Crystal record: DyNi6Ga6 (P6/mmm)

The starting structure is that of ScFe6Sn6 (P6/mmm), with Sc replaced by Dy, Fe replaced by Ni, and Sn replaced by Ga.

Method
VASP relaxed the atoms and the lattice in PBE, with PBE PAW potentials (Ni_pv, Ga_d, Dy_3), a 520 eV cutoff, Gaussian smearing of 0.1 eV and 6×6×3 k-points along the computed cell's own vectors. The spins are collinear and spin–orbit coupling is left out, so no moment has an orbital part. An atom's moment is the part within a sphere round it, so the atoms' moments needn't add up to the cell's.

Computing times, on virtual CPUs of a shared server
Method | k-points | Work | Runs | Total CPU time
PBE (VASP) | 6×6×3 | 1 cell of 13 atoms, relaxed | 5 | 3.4 h
A total includes any relaxation, mostly from another method's geometry, and further runs for band edges, spin states, other properties or references, whose cells and meshes can differ.

The 4f electrons of Dy are frozen in the core, as in Dy³⁺, so no computed moment includes theirs. By Hund's rules the free ion has 10 μB, from spin and orbit together, and a crystal's field can lower that. The PBE formation energy is against the pure elements, each relaxed by the same method, and has no fitted corrections. In a test on known compounds, such values lay typically 0.05 eV per atom from measured enthalpies, and over 0.18 in one case of ten. It doesn't show whether the crystal is stable against other compounds.

Structure
The crystal is hexagonal, P6/mmm (No. 191), with a = 5.045 Å, c = 8.184 Å. These and the sites are of the conventional cell, and the computed one has 13 atoms.

Element | Site | Position | Spin moment in PBE, without the 4f electrons of Dy (μB)
Ni | 6i | 0, 1/2, 0.2476 | 0.00
Ga | 2c | 1/3, 2/3, 0 | 0.00
Ga | 2d | 1/3, 2/3, 1/2 | 0.00
Ga | 2e | 0, 0, 0.3470 | 0.00
Dy | 1a | 0, 0, 0 | 0.00

Results
Property | Method and value
Net spin moment of the 13-atom cell, without the 4f electrons of Dy | PBE gives 0.00 μB
Formation energy | PBE gives −0.463 eV/atom
Volume | PBE gives 13.88 Å³ per atom

In PBE the state given has no atom with a moment of 0.1 μB or more, and no gap or one of under 0.1 eV. Its spins started with sizes of 1.5 μB on Ni. The crystal was first relaxed from a start with parallel spins, and two other patterns of signs were then tried at that geometry. Both ended with much the same moments as the first. An order that wasn't tried may lie lower. The relaxation kept the symmetry of the atoms and their starting spins. Any distortions of under 0.02 Å were then averaged out.